Tetragonal KLiGa2S4 from first principles

KLiGa2S4 was derived from NaLiGa2S4 (I-4) by replacing Na by K.

Structure relaxed by r2SCAN in our DFT code. Also run on that structure: the hybrid HSE06 (VASP). Relaxed separately: PBEsol (our DFT code) and the machine-learned potential PET-OMAD-S.

Computing times, on virtual CPUs of a shared Intel Xeon server
Method | k-points | One run
r2SCAN (our DFT code) | 5×5×5 | 1.9 min on 1 CPU
PBEsol (our DFT code) | 5×5×5 | 54 s on 1 CPU
r2SCAN+D3(BJ) (our DFT code) | 5×5×5 | 1.9 min on 1 CPU
PBE0 (VASP) | 3×3×3 | not given
HSE06 (VASP) | 3×3×3 | not given
PET-OMAD-S | n/a | under 1 s on 1 CPU
One run is the wall time to compute the 8-atom cell from scratch, at fixed geometry with those k-points, plus any analysis of its bands, orbitals and charges, which differs between methods.

The formation energy's elemental references include the S8 molecule.

Property | r2SCAN | HSE06 | PBEsol | PET-OMAD-S
Band gap (eV) | 3.14 | 3.74 | 2.57 | n/a
Formation energy (eV/atom) | −1.143 | n/a | −0.979 | −0.974
Volume per atom (Å³) | 22.87 | n/a | 22.41 | 22.48
Mean static permittivity | 9.5 | n/a | 9.8 | n/a
Bulk modulus (GPa) | n/a | n/a | 33 | 31
Harmonic-mean electron mass (m_e) | 0.375 | n/a | 0.342 | n/a
Harmonic-mean hole mass (m_e) | 1.07 | n/a | 1.01 | n/a
Long-wavelength refractive index | 2.11 | n/a | 2.22 | n/a
Shear modulus (GPa) | n/a | n/a | 14 | 12

In r2SCAN the gap is direct; the valence edge is mainly S p.

At 0 K, r2SCAN finds no imaginary vibration at the zone centre.

The crystal is tetragonal (I-4). Its primitive cell in extended XYZ format, in Å:
8
Lattice="-3.2126 3.2126 4.431 3.2126 -3.2126 4.431 3.2126 3.2126 -4.431" pbc="T T T"
Li 3.213 0 2.215
K 0 0 0
S 1.452 -1.172 5.721
S 2.041 1.76 -1.29
S 1.76 4.384 1.29
S 1.172 1.452 3.141
Ga 0 0 4.431
Ga 0 3.213 2.215

K has 4 S at 2.99 Å; Li has 4 S at 2.67 Å; Ga has 4 S at 2.27 to 2.31 Å.